Relaxed structures: CsYbI3

Films of CsYbI3 were cut with (001) or (100) faces. Each has the bulk's composition, and bare surfaces. The in-plane lattice was held at the bulk's, and all atoms relaxed.

CsYbI3 (Pnma), relaxed in r2SCAN:
{"group": "Pnma", "cell": {"a": 8.734, "b": 12.306, "c": 8.527}, "sites": [["Cs", "4c", 0.0542, 0.25, 0.4838], ["I", "4c", 0.0016, 0.75, 0.0574], ["I", "8d", 0.2066, 0.529, 0.705], ["Yb", "4a", 0, 0, 0]]}

The (001) surface of CsYbI3 (Pnma), 8.3 Å film, relaxed in r2SCAN:
20
Lattice="8.7343 0 0 0 12.314 0 0 0 20.5743" pbc="T T F"
I 2.271 0.001 6.492
I 2.271 6.156 6.492
Cs 0.297 3.078 7.526
Cs 0.297 9.235 7.525
I 6.993 -0.001 8.794
I 6.993 6.158 8.794
Yb 3.925 -0.001 8.966
Yb 3.925 6.158 8.966
I 3.983 3.078 9.153
I 3.981 9.235 9.153
I 8.351 3.078 11.421
I 8.348 9.235 11.421
Yb 8.292 -0.001 11.608
Yb 8.292 6.158 11.608
I 2.626 -0.001 11.781
I 2.626 6.158 11.781
Cs 4.664 3.078 13.048
Cs 4.664 9.235 13.05
I 6.639 0.001 14.082
I 6.639 6.156 14.082

The (001) surface of CsYbI3 (Pnma), 8.3 Å film, relaxed in PBEsol:
20
Lattice="8.6229 0 0 0 12.0888 0 0 0 20.5743" pbc="T T F"
I 2.221 0 6.565
I 2.221 6.044 6.565
Cs 0.317 3.022 7.6
Cs 0.318 9.067 7.602
I 6.905 0 8.793
I 6.905 6.044 8.793
Yb 3.873 0 9
Yb 3.873 6.044 9
I 3.928 3.022 9.19
I 3.931 9.067 9.188
I 8.24 3.022 11.385
I 8.243 9.067 11.386
Yb 8.184 0 11.574
Yb 8.184 6.044 11.574
I 2.593 0 11.781
I 2.593 6.044 11.781
Cs 4.628 3.022 12.974
Cs 4.63 9.067 12.973
I 6.533 0 14.009
I 6.533 6.044 14.009

The (100) surface of CsYbI3 (Pnma), 8.6 Å film, relaxed in r2SCAN:
20
Lattice="12.314 0 0 0 8.5193 0 0 0 20.8259" pbc="T T F"
I 6.384 6.702 6.48
I 12.087 6.702 6.48
Cs 3.078 8.355 7.406
I 9.235 3.882 8.421
I 3.078 4.637 8.447
Cs 9.235 8.323 8.461
Yb 6.222 4.608 8.591
Yb 12.249 4.608 8.591
I 0.34 1.649 9.513
I 5.817 1.649 9.513
I 6.497 5.909 11.313
I 11.974 5.909 11.313
Yb 0.065 0.348 12.235
Yb 6.092 0.348 12.235
I 9.235 0.377 12.379
Cs 3.078 4.064 12.365
I 3.078 8.142 12.405
Cs 9.235 4.095 13.42
I 0.227 2.443 14.346
I 5.93 2.443 14.346

The (100) surface of CsYbI3 (Pnma), 8.6 Å film, relaxed in PBEsol:
20
Lattice="12.0888 0 0 0 8.3202 0 0 0 20.8259" pbc="T T F"
I 6.293 6.587 6.537
I 11.84 6.587 6.537
Cs 3.022 8.162 7.371
I 9.067 3.739 8.411
I 3.022 4.546 8.431
Yb 6.114 4.504 8.612
Yb 12.019 4.504 8.612
Cs 9.067 8.117 8.555
I 0.375 1.588 9.511
I 5.67 1.588 9.511
I 6.419 5.748 11.315
I 11.714 5.748 11.315
Yb 0.07 0.344 12.213
Yb 5.975 0.344 12.213
Cs 3.022 3.957 12.271
I 9.067 0.386 12.395
I 3.022 7.899 12.415
Cs 9.067 4.002 13.455
I 0.249 2.427 14.289
I 5.796 2.427 14.289
